Relaxed structures: Ca2Ru2O7

In Ca2Ru2O7, one Ru atom in 8 was replaced by Zn or Se. All runs used one cell of 44 atoms, in which the atoms and the lattice relaxed.

Ca2Ru2O7 (I41/amd), relaxed in BEEF-vdW (VASP):
{"group": "I4_1/amd", "origin": 2, "cell": {"a": 7.292, "c": 10.312}, "sites": [["Ca", "8c", 0, 0, 0], ["O", "4a", 0, 0.25, 0.875], ["O", "8e", 0, 0.25, 0.1823], ["O", "16g", 0.1929, 0.0571, 0.375], ["Ru", "8d", 0, 0, 0.5]]}

Ca2Ru2O7 (I41/amd), relaxed in r2SCAN+rVV10 (our DFT code):
{"group": "I4_1/amd", "origin": 2, "cell": {"a": 7.167, "c": 10.134}, "sites": [["Ca", "8c", 0, 0, 0], ["O", "4a", 0, 0.25, 0.875], ["O", "8e", 0, 0.25, 0.1821], ["O", "16g", 0.1931, 0.0569, 0.375], ["Ru", "8d", 0, 0, 0.5]]}

Ca2Ru2O7 (I41/amd), relaxed in rev-vdW-DF2 (CP2K):
{"group": "I4_1/amd", "origin": 2, "cell": {"a": 7.235, "c": 10.23}, "sites": [["Ca", "8c", 0, 0, 0], ["O", "4a", 0, 0.25, 0.875], ["O", "8e", 0, 0.25, 0.1817], ["O", "16g", 0.1938, 0.0562, 0.375], ["Ru", "8d", 0, 0, 0.5]]}

Zn substituting for Ru in Ca2Ru2O7 (I41/amd), 1 in 8, relaxed in r2SCAN (our DFT code):
{"group": "P2/m", "cell": {"a": 7.169, "b": 7.22, "c": 10.165, "beta": 90.89}, "sites": [["Ca", "1a", 0, 0, 0], ["Ca", "1d", 0.5, 0, 0], ["Ca", "1f", 0, 0.5, 0.5], ["Ca", "1h", 0.5, 0.5, 0.5], ["Ca", "4o", 0.251, 0.2514, 0.7494], ["O", "2m", 0.2347, 0, 0.5701], ["O", "2m", 0.2461, 0, 0.8741], ["O", "2m", 0.2516, 0, 0.183], ["O", "2n", 0.2491, 0.5, 0.9276], ["O", "2n", 0.2499, 0.5, 0.32], ["O", "2n", 0.252, 0.5, 0.626], ["O", "4o", 0.0601, 0.1996, 0.3768], ["O", "4o", 0.0654, 0.3108, 0.125], ["O", "4o", 0.4429, 0.3083, 0.1234], ["O", "4o", 0.4473, 0.2027, 0.3694], ["Ru", "1b", 0, 0.5, 0], ["Ru", "1c", 0, 0, 0.5], ["Ru", "1e", 0.5, 0.5, 0], ["Ru", "4o", 0.2543, 0.2486, 0.2523], ["Zn", "1g", 0.5, 0, 0.5]]}

Zn substituting for Ru in Ca2Ru2O7 (I41/amd), 1 in 8, relaxed in PBEsol (our DFT code):
{"group": "P2/m", "cell": {"a": 7.146, "b": 7.193, "c": 10.129, "beta": 90.86}, "sites": [["Ca", "1a", 0, 0, 0], ["Ca", "1d", 0.5, 0, 0], ["Ca", "1f", 0, 0.5, 0.5], ["Ca", "1h", 0.5, 0.5, 0.5], ["Ca", "4o", 0.2528, 0.25, 0.7483], ["O", "2m", 0.2364, 0, 0.5726], ["O", "2m", 0.2461, 0, 0.8747], ["O", "2m", 0.2531, 0, 0.1838], ["O", "2n", 0.2493, 0.5, 0.9277], ["O", "2n", 0.25, 0.5, 0.3199], ["O", "2n", 0.2509, 0.5, 0.626], ["O", "4o", 0.0617, 0.1982, 0.3775], ["O", "4o", 0.0651, 0.3106, 0.1248], ["O", "4o", 0.4431, 0.3076, 0.1235], ["O", "4o", 0.449, 0.2043, 0.37], ["Ru", "1b", 0, 0.5, 0], ["Ru", "1c", 0, 0, 0.5], ["Ru", "1e", 0.5, 0.5, 0], ["Ru", "4o", 0.2544, 0.249, 0.2521], ["Zn", "1g", 0.5, 0, 0.5]]}

Zn substituting for Ru in Ca2Ru2O7 (I41/amd), 1 in 8, relaxed in BEEF-vdW (VASP):
{"group": "P2/m", "cell": {"a": 7.286, "b": 7.33, "c": 10.325, "beta": 90.82}, "sites": [["Ca", "1a", 0, 0, 0], ["Ca", "1d", 0.5, 0, 0], ["Ca", "1f", 0, 0.5, 0.5], ["Ca", "1h", 0.5, 0.5, 0.5], ["Ca", "4o", 0.2513, 0.2516, 0.7499], ["O", "2m", 0.2331, 0, 0.5708], ["O", "2m", 0.2464, 0, 0.8742], ["O", "2m", 0.2511, 0, 0.1829], ["O", "2n", 0.2491, 0.5, 0.3194], ["O", "2n", 0.2494, 0.5, 0.9273], ["O", "2n", 0.2517, 0.5, 0.6257], ["O", "4o", 0.0605, 0.1999, 0.3766], ["O", "4o", 0.0649, 0.3105, 0.1245], ["O", "4o", 0.4427, 0.3082, 0.1228], ["O", "4o", 0.4471, 0.2042, 0.3681], ["Ru", "1b", 0, 0.5, 0], ["Ru", "1c", 0, 0, 0.5], ["Ru", "1e", 0.5, 0.5, 0], ["Ru", "4o", 0.2538, 0.249, 0.252], ["Zn", "1g", 0.5, 0, 0.5]]}

Zn substituting for Ru in Ca2Ru2O7 (I41/amd), 1 in 8, relaxed in r2SCAN+rVV10 (our DFT code):
{"group": "P2/m", "cell": {"a": 7.144, "b": 7.2, "c": 10.135, "beta": 90.93}, "sites": [["Ca", "1a", 0, 0, 0], ["Ca", "1d", 0.5, 0, 0], ["Ca", "1f", 0, 0.5, 0.5], ["Ca", "1h", 0.5, 0.5, 0.5], ["Ca", "4o", 0.2501, 0.2513, 0.7493], ["O", "2m", 0.2353, 0, 0.5705], ["O", "2m", 0.246, 0, 0.874], ["O", "2m", 0.2519, 0, 0.1825], ["O", "2n", 0.2489, 0.5, 0.9273], ["O", "2n", 0.2503, 0.5, 0.3204], ["O", "2n", 0.2521, 0.5, 0.6261], ["O", "4o", 0.0596, 0.2, 0.3769], ["O", "4o", 0.0648, 0.3103, 0.1253], ["O", "4o", 0.4432, 0.308, 0.1235], ["O", "4o", 0.4483, 0.2027, 0.3699], ["Ru", "1b", 0, 0.5, 0], ["Ru", "1c", 0, 0, 0.5], ["Ru", "1e", 0.5, 0.5, 0], ["Ru", "4o", 0.2547, 0.2484, 0.2525], ["Zn", "1g", 0.5, 0, 0.5]]}

Se substituting for Ru in Ca2Ru2O7 (I41/amd), 1 in 8, relaxed in r2SCAN (our DFT code):
{"group": "P2/m", "cell": {"a": 7.183, "b": 7.152, "c": 10.149, "beta": 90.4}, "sites": [["Ca", "1a", 0, 0, 0], ["Ca", "1d", 0.5, 0, 0], ["Ca", "1f", 0, 0.5, 0.5], ["Ca", "1h", 0.5, 0.5, 0.5], ["Ca", "4o", 0.2392, 0.246, 0.747], ["O", "2m", 0.2377, 0, 0.573], ["O", "2m", 0.2472, 0, 0.1869], ["O", "2m", 0.2503, 0, 0.878], ["O", "2n", 0.2484, 0.5, 0.9376], ["O", "2n", 0.2502, 0.5, 0.32], ["O", "2n", 0.2542, 0.5, 0.6271], ["O", "4o", 0.0473, 0.1881, 0.3828], ["O", "4o", 0.0559, 0.3043, 0.1281], ["O", "4o", 0.4368, 0.1908, 0.3794], ["O", "4o", 0.4457, 0.3063, 0.126], ["Ru", "1b", 0, 0.5, 0], ["Ru", "1e", 0.5, 0.5, 0], ["Ru", "1g", 0.5, 0, 0.5], ["Ru", "4o", 0.2562, 0.2503, 0.2474], ["Se", "1c", 0, 0, 0.5]]}

Se substituting for Ru in Ca2Ru2O7 (I41/amd), 1 in 8, relaxed in PBEsol (our DFT code):
{"group": "P2/m", "cell": {"a": 7.161, "b": 7.138, "c": 10.116, "beta": 90.28}, "sites": [["Ca", "1a", 0, 0, 0], ["Ca", "1d", 0.5, 0, 0], ["Ca", "1f", 0, 0.5, 0.5], ["Ca", "1h", 0.5, 0.5, 0.5], ["Ca", "4o", 0.2395, 0.2467, 0.7478], ["O", "2m", 0.24, 0, 0.575], ["O", "2m", 0.2463, 0, 0.1865], ["O", "2m", 0.2505, 0, 0.8777], ["O", "2n", 0.2487, 0.5, 0.9364], ["O", "2n", 0.2508, 0.5, 0.3194], ["O", "2n", 0.2541, 0.5, 0.6269], ["O", "4o", 0.0467, 0.1916, 0.3813], ["O", "4o", 0.0552, 0.3046, 0.1278], ["O", "4o", 0.4353, 0.1912, 0.3798], ["O", "4o", 0.4446, 0.3062, 0.1254], ["Ru", "1b", 0, 0.5, 0], ["Ru", "1e", 0.5, 0.5, 0], ["Ru", "1g", 0.5, 0, 0.5], ["Ru", "4o", 0.255, 0.2503, 0.248], ["Se", "1c", 0, 0, 0.5]]}

Se substituting for Ru in Ca2Ru2O7 (I41/amd), 1 in 8, relaxed in BEEF-vdW (VASP):
{"group": "P2/m", "cell": {"a": 7.292, "b": 7.263, "c": 10.304, "beta": 90.43}, "sites": [["Ca", "1a", 0, 0, 0], ["Ca", "1d", 0.5, 0, 0], ["Ca", "1f", 0, 0.5, 0.5], ["Ca", "1h", 0.5, 0.5, 0.5], ["Ca", "4o", 0.2387, 0.2459, 0.747], ["O", "2m", 0.2399, 0, 0.575], ["O", "2m", 0.2473, 0, 0.1859], ["O", "2m", 0.2502, 0, 0.8779], ["O", "2n", 0.2481, 0.5, 0.9372], ["O", "2n", 0.2514, 0.5, 0.3191], ["O", "2n", 0.2545, 0.5, 0.6271], ["O", "4o", 0.0469, 0.191, 0.3816], ["O", "4o", 0.056, 0.3041, 0.128], ["O", "4o", 0.4362, 0.1908, 0.3796], ["O", "4o", 0.4456, 0.3061, 0.1257], ["Ru", "1b", 0, 0.5, 0], ["Ru", "1e", 0.5, 0.5, 0], ["Ru", "1g", 0.5, 0, 0.5], ["Ru", "4o", 0.2562, 0.2504, 0.2473], ["Se", "1c", 0, 0, 0.5]]}

Se substituting for Ru in Ca2Ru2O7 (I41/amd), 1 in 8, relaxed in r2SCAN+rVV10 (our DFT code):
{"group": "P2/m", "cell": {"a": 7.163, "b": 7.133, "c": 10.12, "beta": 90.36}, "sites": [["Ca", "1a", 0, 0, 0], ["Ca", "1d", 0.5, 0, 0], ["Ca", "1f", 0, 0.5, 0.5], ["Ca", "1h", 0.5, 0.5, 0.5], ["Ca", "4o", 0.2398, 0.2462, 0.7473], ["O", "2m", 0.2376, 0, 0.5731], ["O", "2m", 0.247, 0, 0.1868], ["O", "2m", 0.2504, 0, 0.878], ["O", "2n", 0.2485, 0.5, 0.937], ["O", "2n", 0.2496, 0.5, 0.3207], ["O", "2n", 0.2542, 0.5, 0.6271], ["O", "4o", 0.0471, 0.1884, 0.3827], ["O", "4o", 0.0555, 0.304, 0.128], ["O", "4o", 0.4373, 0.1912, 0.3793], ["O", "4o", 0.446, 0.3061, 0.126], ["Ru", "1b", 0, 0.5, 0], ["Ru", "1e", 0.5, 0.5, 0], ["Ru", "1g", 0.5, 0, 0.5], ["Ru", "4o", 0.256, 0.2503, 0.2475], ["Se", "1c", 0, 0, 0.5]]}

Se substituting for Ru in Ca2Ru2O7 (I41/amd), 1 in 8, relaxed in HSE06 (our DFT code):
{"group": "P2/m", "cell": {"a": 7.137, "b": 7.148, "c": 10.12, "beta": 90.46}, "sites": [["Ca", "1b", 0, 0.5, 0], ["Ca", "1c", 0, 0, 0.5], ["Ca", "1e", 0.5, 0.5, 0], ["Ca", "1g", 0.5, 0, 0.5], ["Ca", "4o", 0.2644, 0.2401, 0.7573], ["O", "2m", 0.2488, 0, 0.6236], ["O", "2m", 0.25, 0, 0.32], ["O", "2m", 0.2661, 0, 0.9267], ["O", "2n", 0.2449, 0.5, 0.87], ["O", "2n", 0.2497, 0.5, 0.1799], ["O", "2n", 0.2586, 0.5, 0.5466], ["O", "4o", 0.0502, 0.3056, 0.3714], ["O", "4o", 0.0648, 0.1879, 0.1209], ["O", "4o", 0.4464, 0.299, 0.3689], ["O", "4o", 0.4485, 0.1858, 0.1162], ["Ru", "1a", 0, 0, 0], ["Ru", "1f", 0, 0.5, 0.5], ["Ru", "1h", 0.5, 0.5, 0.5], ["Ru", "4o", 0.2415, 0.2497, 0.2543], ["Se", "1d", 0.5, 0, 0]]}

Se substituting for Ru in Ca2Ru2O7 (I41/amd), 1 in 8, relaxed in rev-vdW-DF2 (CP2K):
{"group": "P2/m", "cell": {"a": 7.238, "b": 7.229, "c": 10.231, "beta": 90.04}, "sites": [["Ca", "1a", 0, 0, 0], ["Ca", "1d", 0.5, 0, 0], ["Ca", "1f", 0, 0.5, 0.5], ["Ca", "1h", 0.5, 0.5, 0.5], ["Ca", "4o", 0.2434, 0.2479, 0.7491], ["O", "2m", 0.246, 0, 0.186], ["O", "2m", 0.2479, 0, 0.5788], ["O", "2m", 0.2513, 0, 0.8779], ["O", "2n", 0.2491, 0.5, 0.9335], ["O", "2n", 0.2516, 0.5, 0.3202], ["O", "2n", 0.2544, 0.5, 0.6272], ["O", "4o", 0.0464, 0.201, 0.3763], ["O", "4o", 0.0549, 0.3047, 0.1263], ["O", "4o", 0.4356, 0.193, 0.3797], ["O", "4o", 0.4431, 0.3063, 0.1248], ["Ru", "1b", 0, 0.5, 0], ["Ru", "1e", 0.5, 0.5, 0], ["Ru", "1g", 0.5, 0, 0.5], ["Ru", "4o", 0.2527, 0.2504, 0.249], ["Se", "1c", 0, 0, 0.5]]}
